Relaxed structures: Mg2Hg3Zn2Te7

In Mg2Hg3Zn2Te7, one Zn atom in 4 (site 1 of 2) was replaced by Al, Ga or In. All runs used one cell of 28 atoms, in which the atoms and the lattice relaxed.

Mg2Hg3Zn2Te7 (P1), relaxed in r2SCAN:
28
Lattice="-0.0001 -9.0631 -0.0017 9.8535 -2.2657 0.0188 -4.1288 4.5334 10.3031" pbc="T T T"
Mg 6.708 -6.796 0.752
Mg 6.708 -2.264 0.753
Te 5.143 -9.061 1.069
Te 5.143 -4.53 1.07
Hg 0.546 -6.799 2.282
Hg 0.546 -2.267 2.283
Te 8.735 -6.798 2.677
Te 8.735 -2.266 2.678
Hg 4.249 -4.531 3.777
Hg 4.249 0.001 3.778
Te 2.605 -6.796 4.21
Te 2.605 -2.265 4.211
Zn -1.959 -4.53 5.168
Zn -1.959 0.002 5.168
Te 6.48 -4.53 5.521
Te 6.48 0.002 5.522
Zn 1.504 -6.796 6.616
Zn 1.504 -2.265 6.616
Te 0.06 -4.53 6.903
Te 0.06 0.001 6.904
Hg 5.143 -4.532 8.02
Hg 5.143 -0.001 8.021
Te 3.48 -6.797 8.395
Te 3.48 -2.266 8.396
Mg -1.052 -4.529 9.5
Mg -1.052 0.003 9.501
Te -2.601 -2.263 9.921
Te -2.601 2.268 9.922

Mg2Hg3Zn2Te7 (P1), relaxed in PBEsol:
28
Lattice="-0.0004 -8.9968 -0.0026 9.7662 -2.2488 0.023 -4.0873 4.5012 10.2331" pbc="T T T"
Mg 6.66 -6.746 0.745
Mg 6.66 -2.247 0.746
Te 5.093 -8.995 1.075
Te 5.093 -4.496 1.076
Hg 0.541 -6.749 2.274
Hg 0.541 -2.251 2.276
Te 8.669 -6.748 2.676
Te 8.669 -2.249 2.677
Hg 4.215 -4.497 3.757
Hg 4.215 0.001 3.758
Te 2.59 -6.746 4.177
Te 2.591 -2.248 4.178
Zn -1.946 -4.496 5.138
Zn -1.946 0.003 5.139
Te 6.422 -4.495 5.491
Te 6.422 0.003 5.493
Zn 1.493 -6.746 6.561
Zn 1.493 -2.247 6.563
Te 0.069 -4.496 6.845
Te 0.069 0.002 6.847
Hg 5.1 -4.498 7.972
Hg 5.101 0 7.973
Te 3.455 -6.747 8.323
Te 3.455 -2.248 8.324
Mg -1.04 -4.495 9.429
Mg -1.04 0.003 9.43
Te -2.594 -2.246 9.861
Te -2.593 2.253 9.863

Mg2Hg3Zn2Te7 (P1), relaxed in r2SCAN+D3(BJ)-ATM:
28
Lattice="-0.0002 -9.0189 -0.0017 9.8045 -2.2545 0.0207 -4.1062 4.5112 10.2543" pbc="T T T"
Mg 6.675 -6.762 0.75
Mg 6.675 -2.253 0.751
Te 5.116 -9.017 1.063
Te 5.116 -4.508 1.064
Hg 0.548 -6.766 2.272
Hg 0.548 -2.256 2.273
Te 8.691 -6.765 2.665
Te 8.691 -2.255 2.666
Hg 4.232 -4.509 3.76
Hg 4.232 0.001 3.761
Te 2.594 -6.763 4.194
Te 2.594 -2.254 4.195
Zn -1.948 -4.508 5.143
Zn -1.948 0.002 5.144
Te 6.451 -4.507 5.497
Te 6.451 0.002 5.498
Zn 1.494 -6.763 6.587
Zn 1.494 -2.254 6.588
Te 0.061 -4.508 6.871
Te 0.061 0.001 6.872
Hg 5.117 -4.51 7.983
Hg 5.117 -0.001 7.984
Te 3.461 -6.764 8.358
Te 3.461 -2.255 8.359
Mg -1.046 -4.507 9.453
Mg -1.046 0.003 9.454
Te -2.587 -2.252 9.873
Te -2.587 2.257 9.874

Al substituting for Zn (site 1 of 2) in Mg2Hg3Zn2Te7 (P1), 1 in 4, relaxed in r2SCAN:
28
Lattice="-0.012 -9.1686 -0.0007 9.8942 -2.2792 0.0093 -4.1514 4.5796 10.2951" pbc="T T T"
Mg 6.676 -2.29 0.749
Mg 6.695 -6.864 0.77
Te 5.155 -9.154 1.075
Te 5.153 -4.581 1.078
Hg 0.462 -6.889 2.239
Hg 0.515 -2.301 2.267
Te 8.756 -2.294 2.632
Te 8.763 -6.859 2.653
Hg 4.29 -4.543 3.835
Hg 4.25 -0.033 3.805
Te 2.594 -6.863 4.202
Te 2.598 -2.29 4.195
Zn -1.989 -4.602 5.131
Zn -1.993 0.022 5.117
Te 6.571 -4.57 5.531
Te 6.524 0.019 5.509
Al 1.502 -6.88 6.604
Zn 1.548 -2.289 6.602
Te 0.067 -4.596 6.89
Te 0.064 0.013 6.884
Hg 5.161 -4.532 8.005
Hg 5.156 -0.054 8.001
Te 3.481 -6.872 8.367
Te 3.474 -2.289 8.412
Mg -1.068 -4.592 9.518
Mg -1.071 0.017 9.52
Te -2.58 -2.291 9.903
Te -2.602 2.303 9.905

Al substituting for Zn (site 1 of 2) in Mg2Hg3Zn2Te7 (P1), 1 in 4, relaxed in PBEsol:
28
Lattice="-0.0037 -9.0719 -0.0021 9.8105 -2.2639 0.0112 -4.1171 4.5367 10.254" pbc="T T T"
Mg 6.638 -2.271 0.743
Mg 6.666 -6.801 0.764
Te 5.11 -9.065 1.073
Te 5.107 -4.543 1.069
Hg 0.483 -6.812 2.252
Hg 0.525 -2.269 2.273
Te 8.688 -2.276 2.644
Te 8.703 -6.794 2.665
Hg 4.267 -4.495 3.791
Hg 4.227 -0.03 3.774
Te 2.595 -6.793 4.173
Te 2.587 -2.268 4.178
Zn -1.973 -4.552 5.12
Zn -1.979 0.017 5.106
Te 6.499 -4.533 5.511
Te 6.458 0.007 5.493
Al 1.497 -6.808 6.57
Zn 1.536 -2.266 6.566
Te 0.064 -4.532 6.858
Te 0.056 -0.007 6.854
Hg 5.13 -4.478 7.97
Hg 5.121 -0.046 7.968
Te 3.478 -6.797 8.33
Te 3.449 -2.264 8.366
Mg -1.062 -4.54 9.469
Mg -1.072 0.016 9.471
Te -2.592 -2.267 9.878
Te -2.612 2.28 9.88

Al substituting for Zn (site 1 of 2) in Mg2Hg3Zn2Te7 (P1), 1 in 4, relaxed in r2SCAN+D3(BJ)-ATM:
28
Lattice="-0.0109 -9.1097 -0.0008 9.8461 -2.2657 0.0112 -4.1296 4.5508 10.2581" pbc="T T T"
Mg 6.647 -2.276 0.747
Mg 6.665 -6.823 0.773
Te 5.126 -9.097 1.067
Te 5.125 -4.553 1.065
Hg 0.476 -6.846 2.237
Hg 0.521 -2.286 2.266
Te 8.719 -6.818 2.647
Te 8.71 -2.28 2.624
Hg 4.284 -4.511 3.811
Hg 4.234 -0.032 3.785
Te 2.588 -6.816 4.192
Te 2.587 -2.277 4.187
Zn -1.975 -4.574 5.114
Zn -1.979 0.022 5.098
Te 6.544 -4.543 5.514
Te 6.493 0.017 5.491
Al 1.498 -6.836 6.583
Zn 1.536 -2.274 6.582
Te 0.066 -4.565 6.869
Te 0.06 0.011 6.863
Hg 5.138 -4.499 7.972
Hg 5.135 -0.054 7.97
Te 3.467 -6.827 8.343
Te 3.451 -2.274 8.388
Mg -1.065 -4.562 9.48
Mg -1.07 0.017 9.482
Te -2.573 -2.277 9.866
Te -2.596 2.289 9.872

Ga substituting for Zn (site 1 of 2) in Mg2Hg3Zn2Te7 (P1), 1 in 4, relaxed in r2SCAN:
28
Lattice="0.0031 -9.1283 -0.0011 9.8854 -2.2855 0.0195 -4.143 4.5668 10.3329" pbc="T T T"
Mg 6.73 -2.285 0.74
Mg 6.737 -6.848 0.76
Te 5.183 -9.13 1.054
Te 5.179 -4.568 1.051
Hg 0.52 -6.848 2.314
Hg 0.551 -2.277 2.283
Te 8.768 -6.839 2.689
Te 8.755 -2.295 2.679
Hg 4.271 -4.539 3.771
Hg 4.285 -0.02 3.774
Te 2.627 -6.85 4.224
Te 2.615 -2.275 4.218
Zn -1.985 -4.551 5.164
Zn -1.99 -0.012 5.156
Te 6.489 -4.568 5.532
Te 6.518 -0.003 5.532
Zn 1.547 -2.283 6.629
Ga 1.435 -6.851 6.659
Te 0.021 -4.472 6.934
Te 0.014 -0.101 6.931
Hg 5.195 -0.028 8.045
Hg 5.186 -4.524 8.052
Te 3.535 -6.847 8.411
Te 3.498 -2.277 8.43
Mg -1.061 -4.546 9.556
Mg -1.064 -0.017 9.556
Te -2.613 -2.284 9.987
Te -2.58 2.283 9.954

Ga substituting for Zn (site 1 of 2) in Mg2Hg3Zn2Te7 (P1), 1 in 4, relaxed in PBEsol:
28
Lattice="0.0059 -9.0565 -0.0027 9.7996 -2.2706 0.0247 -4.1021 4.534 10.2647" pbc="T T T"
Mg 6.683 -2.269 0.741
Mg 6.693 -6.796 0.758
Te 5.135 -9.06 1.062
Te 5.13 -4.535 1.062
Hg 0.52 -6.794 2.3
Hg 0.547 -2.259 2.274
Te 8.707 -6.789 2.689
Te 8.693 -2.279 2.68
Hg 4.244 -4.503 3.756
Hg 4.251 -0.02 3.756
Te 2.619 -6.797 4.18
Te 2.602 -2.258 4.182
Zn -1.969 -4.516 5.134
Zn -1.975 -0.007 5.128
Te 6.437 -4.534 5.506
Te 6.458 -0.005 5.504
Ga 1.431 -6.795 6.602
Zn 1.543 -2.264 6.574
Te 0.029 -4.435 6.879
Te 0.023 -0.1 6.877
Hg 5.14 -4.492 8.001
Hg 5.151 -0.027 7.996
Te 3.515 -6.795 8.347
Te 3.475 -2.258 8.364
Mg -1.048 -4.508 9.489
Mg -1.052 -0.013 9.49
Te -2.607 -2.263 9.922
Te -2.577 2.268 9.895

Ga substituting for Zn (site 1 of 2) in Mg2Hg3Zn2Te7 (P1), 1 in 4, relaxed in r2SCAN+D3(BJ)-ATM:
28
Lattice="0.0036 -9.0879 -0.0011 9.8322 -2.2758 0.022 -4.1181 4.5468 10.2821" pbc="T T T"
Mg 6.696 -2.274 0.738
Mg 6.704 -6.818 0.759
Te 5.156 -9.089 1.047
Te 5.152 -4.548 1.044
Hg 0.523 -6.819 2.308
Hg 0.549 -2.266 2.272
Te 8.722 -6.81 2.678
Te 8.708 -2.285 2.667
Hg 4.251 -4.52 3.75
Hg 4.267 -0.02 3.756
Te 2.618 -6.821 4.209
Te 2.603 -2.264 4.197
Zn -1.974 -4.53 5.139
Zn -1.979 -0.013 5.132
Te 6.456 -4.548 5.507
Te 6.488 -0.003 5.508
Ga 1.422 -6.821 6.631
Zn 1.54 -2.272 6.597
Te 0.021 -4.449 6.901
Te 0.014 -0.103 6.898
Hg 5.159 -4.507 8.015
Hg 5.167 -0.027 8.007
Te 3.517 -6.817 8.371
Te 3.481 -2.267 8.39
Mg -1.054 -4.525 9.508
Mg -1.057 -0.019 9.508
Te -2.598 -2.273 9.94
Te -2.563 2.273 9.904

In substituting for Zn (site 1 of 2) in Mg2Hg3Zn2Te7 (P1), 1 in 4, relaxed in r2SCAN:
28
Lattice="0.0073 -9.1716 -0.0012 9.9399 -2.3009 0.0184 -4.1687 4.5905 10.3727" pbc="T T T"
Mg 6.782 -6.886 0.752
Mg 6.795 -2.3 0.764
Te 5.238 -9.187 1.029
Te 5.24 -4.587 1.037
Hg 0.481 -6.875 2.311
Hg 0.546 -2.289 2.3
Te 8.805 -6.869 2.703
Te 8.806 -2.316 2.712
Hg 4.274 -4.541 3.741
Hg 4.339 -0.044 3.757
Te 2.686 -6.896 4.117
Te 2.624 -2.277 4.231
Zn -2.039 -4.553 5.169
Zn -2.034 -0.03 5.174
Te 6.48 -4.589 5.525
Te 6.554 -0.013 5.549
Zn 1.566 -2.292 6.649
In 1.448 -6.878 6.702
Te -0.067 -4.399 6.979
Te -0.064 -0.188 6.984
Hg 5.249 -4.517 8.076
Hg 5.267 -0.063 8.083
Te 3.683 -6.886 8.529
Te 3.523 -2.288 8.454
Mg -1.087 -4.555 9.625
Mg -1.069 -0.027 9.634
Te -2.633 -2.283 10.041
Te -2.576 2.285 10.015

In substituting for Zn (site 1 of 2) in Mg2Hg3Zn2Te7 (P1), 1 in 4, relaxed in PBEsol:
28
Lattice="0.01 -9.0997 -0.0026 9.8519 -2.2858 0.0238 -4.1267 4.5574 10.3017" pbc="T T T"
Mg 6.739 -6.835 0.751
Mg 6.744 -2.282 0.768
Te 5.188 -9.115 1.039
Te 5.192 -4.555 1.05
Hg 0.487 -6.822 2.296
Hg 0.543 -2.271 2.288
Te 8.746 -6.82 2.701
Te 8.745 -2.3 2.71
Hg 4.247 -4.508 3.727
Hg 4.301 -0.041 3.74
Te 2.675 -6.842 4.079
Te 2.613 -2.261 4.19
Zn -2.022 -4.52 5.137
Zn -2.018 -0.024 5.142
Te 6.428 -4.555 5.497
Te 6.492 -0.015 5.517
In 1.436 -6.823 6.648
Zn 1.566 -2.272 6.591
Te -0.06 -4.356 6.923
Te -0.058 -0.193 6.929
Hg 5.198 -4.487 8.022
Hg 5.22 -0.059 8.03
Te 3.502 -2.269 8.385
Te 3.659 -6.834 8.464
Mg -1.074 -4.517 9.557
Mg -1.055 -0.024 9.566
Te -2.627 -2.262 9.971
Te -2.572 2.269 9.95

In substituting for Zn (site 1 of 2) in Mg2Hg3Zn2Te7 (P1), 1 in 4, relaxed in r2SCAN+D3(BJ)-ATM:
28
Lattice="0.0053 -9.1354 -0.0015 9.8856 -2.2897 0.0199 -4.1433 4.5718 10.3176" pbc="T T T"
Mg 6.744 -6.858 0.754
Mg 6.754 -2.288 0.761
Te 5.206 -9.148 1.022
Te 5.21 -4.568 1.033
Hg 0.476 -6.851 2.307
Hg 0.542 -2.28 2.281
Te 8.757 -6.84 2.689
Te 8.756 -2.306 2.696
Hg 4.245 -4.52 3.723
Hg 4.323 -0.045 3.741
Te 2.674 -6.87 4.1
Te 2.611 -2.263 4.205
Zn -2.028 -4.533 5.143
Zn -2.022 -0.032 5.147
Te 6.446 -4.568 5.495
Te 6.529 -0.01 5.522
Zn 1.564 -2.283 6.615
In 1.43 -6.851 6.671
Te -0.064 -4.375 6.942
Te -0.061 -0.192 6.948
Hg 5.221 -4.499 8.034
Hg 5.234 -0.064 8.037
Te 3.506 -2.279 8.414
Te 3.661 -6.857 8.483
Mg -1.083 -4.535 9.573
Mg -1.063 -0.028 9.582
Te -2.619 -2.273 9.991
Te -2.557 2.277 9.955
